Relaxed structures: Ru3Co2Si5

In Ru3Co2Si5, every Co atom was replaced by Ni or Cu. Each began in the structure of Ru3Co2Si5, and the atoms and the lattice relaxed within its symmetry.

Ru3Co2Si5 (R-3m), spin-polarized, relaxed in r2SCAN (VASP):
{"group": "R-3m", "cell": {"a": 4.051, "c": 24.965}, "sites": [["Co", "6c", 0, 0, 0.0997], ["Ru", "3b", 0, 0, 0.5], ["Ru", "6c", 0, 0, 0.2994], ["Si", "3a", 0, 0, 0], ["Si", "6c", 0, 0, 0.2001], ["Si", "6c", 0, 0, 0.4021]]}

Ru3Ni2Si5 (R-3m), unstable to distortion according to a learned potential, relaxed in PBEsol (VASP):
{"group": "R-3m", "cell": {"a": 4.076, "c": 25.013}, "sites": [["Ni", "6c", 0, 0, 0.099], ["Ru", "3b", 0, 0, 0.5], ["Ru", "6c", 0, 0, 0.3003], ["Si", "3a", 0, 0, 0], ["Si", "6c", 0, 0, 0.2004], ["Si", "6c", 0, 0, 0.4016]]}

Ru3Cu2Si5 (R-3m), unstable to distortion according to a learned potential, relaxed in PBEsol (VASP):
{"group": "R-3m", "cell": {"a": 4.103, "c": 25.563}, "sites": [["Cu", "6c", 0, 0, 0.1007], ["Ru", "3b", 0, 0, 0.5], ["Ru", "6c", 0, 0, 0.3013], ["Si", "3a", 0, 0, 0], ["Si", "6c", 0, 0, 0.2021], ["Si", "6c", 0, 0, 0.4007]]}
